Nb6MoRu (Pmmm)

Nb6MoRu was built from Nb6MoRu (I4/mmm) by rearranging the Mo and Ru atoms into a pattern of space group Pmmm.

r2SCAN: meta-GGA DFT (VASP), gave the structure
HSE06: hybrid DFT (VASP), at the r2SCAN geometry
PBEsol: plane-wave DFT (Quantum ESPRESSO), relaxed for itself
MACE-MPA-0: machine-learned potential, relaxed for itself

Computing times, on virtual CPUs of a shared Intel Xeon server
Method | k-points | One run
r2SCAN (VASP) | 11×6×6 | not given
r2SCAN (GPAW) | 11×6×6 | 7.1 min on 8 CPUs
PBEsol (Quantum ESPRESSO) | 11×6×6 | not given
mBEEF (VASP) | 11×6×6 | not given
r2SCAN+rVV10 (VASP) | 11×6×6 | not given
HSE06 (VASP) | 10×6×6 | not given
MACE-MPA-0 | n/a | under 1 s on 1 CPU
One run is the wall time to compute the 8-atom cell from scratch, at fixed geometry with those k-points, plus any analysis of its bands, orbitals and charges, which differs between methods. HSE06 (VASP) takes its exact exchange from every second k-point along each axis.

HSE06 tends to make a metal's bands too wide and its moments too large, so a GGA is often nearer to measurement. The density of states is a broadened average over interpolated bands, and can be 20% or more from the value at the Fermi level itself.

Method | Formation energy (eV/atom) | Volume per atom (Å³) | Bulk modulus (GPa) | Density of states at E_F (states/eV per atom)
r2SCAN | −0.179 | 17.04 | n/a | 0.65
HSE06 | n/a | n/a | n/a | 0.55
PBEsol | −0.153 | 16.61 | n/a | 0.66
MACE-MPA-0 | −0.152 | 17.26 | 232 | n/a

It has no band gap in r2SCAN, and the states at the Fermi level are mainly Nb d. It has none in HSE06 either.

At 0 K, MACE-MPA-0 finds no imaginary vibration in a supercell of 16 atoms.

The crystal is orthorhombic (Pmmm). Its primitive cell in POSCAR format:
Nb6MoRu
1.0
3.2387 0 0
0 0 6.4507
0 -6.5269 0
Nb Mo Ru
6 1 1
Direct
0 0 0.503
0 0.5 0.503
0.5 0.2505 0.7604
0.5 0.7495 0.7604
0.5 0.2505 0.2455
0.5 0.7495 0.2455
0 0 0.003
0 0.5 0.003